Zr6GeSi (P-6m2)

This crystal was derived from Ti6GaSi (P-6m2) by replacing Ti by Zr, then replacing Ga by Ge.

VASP relaxed the cell in r2SCAN, with PBE PAW potentials (Si, Ge_d, Zr_sv), a 500 eV cutoff, Gaussian smearing of 0.1 eV. A copy was also relaxed with PBEsol (GPAW).

Computing times, on virtual CPUs of a shared Intel Xeon server
Method | k-points | One run
r2SCAN (VASP) | 7×7×7 | not given
PBEsol (GPAW) | 7×7×7 | 2.7 min on 2 CPUs
mTASK (VASP) | 7×7×7 | not given
HSE06 (VASP) | 6×6×6 | not given
One run is the wall time to compute the 8-atom cell from scratch, at fixed geometry with those k-points, plus any analysis of its bands, orbitals and charges, which differs between methods. HSE06 (VASP) takes its exact exchange from every second k-point along each axis.

A machine-learned potential finds that this structure, once disturbed, distorts and gains at least 9 meV per atom. Optical values are for the mean permittivity over polarisations, from direct transitions, broadened by 0.1 eV or more, and lack excitons, local fields and phonons. They have a k-mesh of their own (10×10×10), which can leave them a few per cent off. Free electrons have Gaussian fillings of 0.2 eV here, and an assumed damping of 0.1 eV. In tests on known metals, the reflectance of orange or red light was typically 5 points off, but up to 30 in coloured ones such as copper and gold. In tests on known crystals, the index and extinction at 193 nm were typically 0.1 off, and at times 0.6.

Property | Method and value
Formation energy (eV/atom) | r2SCAN gives −0.377, PBEsol gives −0.426
Volume per atom (Å³) | r2SCAN gives 20.15, PBEsol gives 19.41
Reflectance at 589 nm (%) | r2SCAN gives 54.9, PBEsol gives 55.1
Refractive index at 589 nm | r2SCAN gives 3.33, PBEsol gives 3.28
Extinction coefficient at 193 nm | r2SCAN gives 2.80, PBEsol gives 2.79

It has no band gap in r2SCAN, and the states at the Fermi level are mainly Zr d. It has none in HSE06 either.

At 0 K, the machine-learned potential PET-OMAD-S finds it unstable against strain.

The crystal is hexagonal (P-6m2). Its primitive cell in JSON:
{"lattice_angstrom": [[6.1171, 0.0, 0.0], [-3.0585, 5.2975, 0.0], [0.0, 0.0, 4.9753]], "species": ["Si", "Zr", "Zr", "Zr", "Zr", "Zr", "Zr", "Ge"], "fractional": [[0.3333, 0.6667, 0.5], [0.4943, 0.5057, 0.0], [0.0114, 0.5057, 0.0], [0.4943, 0.9886, 0.0], [0.8382, 0.1618, 0.5], [0.3235, 0.1618, 0.5], [0.8382, 0.6765, 0.5], [0.0, 0.0, 0.0]]}